Relaxed structures: ScAl3C3

In ScAl3C3, every Sc atom was replaced by Ti, Y or Lu. Each began in the structure of ScAl3C3, and the atoms and the lattice relaxed within its symmetry.

TiAl3C3 (P63/mmc), relaxed in r2SCAN (VASP):
{"group": "P6_3/mmc", "cell": {"a": 3.294, "c": 16.26}, "sites": [["Al", "2d", "1/3", "2/3", 0.75], ["Al", "4f", "1/3", "2/3", 0.1263], ["C", "2c", "1/3", "2/3", 0.25], ["C", "4f", "1/3", "2/3", 0.5839], ["Ti", "2a", 0, 0, 0]]}

TiAl3C3 (P63/mmc), relaxed in PBEsol (VASP):
{"group": "P6_3/mmc", "cell": {"a": 3.293, "c": 16.199}, "sites": [["Al", "2d", "1/3", "2/3", 0.75], ["Al", "4f", "1/3", "2/3", 0.1256], ["C", "2c", "1/3", "2/3", 0.25], ["C", "4f", "1/3", "2/3", 0.5826], ["Ti", "2a", 0, 0, 0]]}

LuAl3C3 (P63/mmc), held on the lattice of ScAl3C3, relaxed in r2SCAN (VASP):
{"group": "P6_3/mmc", "cell": {"a": 3.346, "c": 16.72}, "sites": [["Al", "2d", "1/3", "2/3", 0.75], ["Al", "4f", "1/3", "2/3", 0.1325], ["C", "2c", "1/3", "2/3", 0.25], ["C", "4f", "1/3", "2/3", 0.591], ["Lu", "2a", 0, 0, 0]]}
